Relaxed structures: FeSe

One point defect at a time was put into strained FeSe: Fe vacancy; Se vacancy; Fe-on-Se antisite. The perfect cell has 32 atoms. Its lattice was held, and the atoms relaxed.

FeSe (P4/nmm), under -1.5% of biaxial strain in the (001) plane, relaxed in rev-vdW-DF2 (VASP) (doubtful):
{"group": "P4/nmm", "origin": 2, "cell": {"a": 3.588, "c": 5.549}, "sites": [["Fe", "2a", 0.25, 0.75, 0], ["Se", "2c", 0.25, 0.25, 0.2586]]}

A neutral Fe vacancy in FeSe (P4/nmm), under -1.5% of biaxial strain in the (001) plane, 32-atom cell, spin-polarized, relaxed in rev-vdW-DF2 (VASP) (doubtful):
{"group": "I-42m", "cell": {"a": 10.148, "c": 11.099}, "sites": [["Fe", "2a", 0, 0, 0], ["Fe", "4c", 0, 0.5, 0], ["Fe", "8f", 0, 0.248, 0], ["Fe", "8g", 0, 0.2481, 0.5], ["Fe", "8i", 0.2496, 0.2496, 0.9961], ["Se", "8i", 0.1237, 0.1237, 0.8687], ["Se", "8i", 0.1248, 0.1248, 0.3745], ["Se", "16j", 0.1255, 0.3731, 0.1281]]}
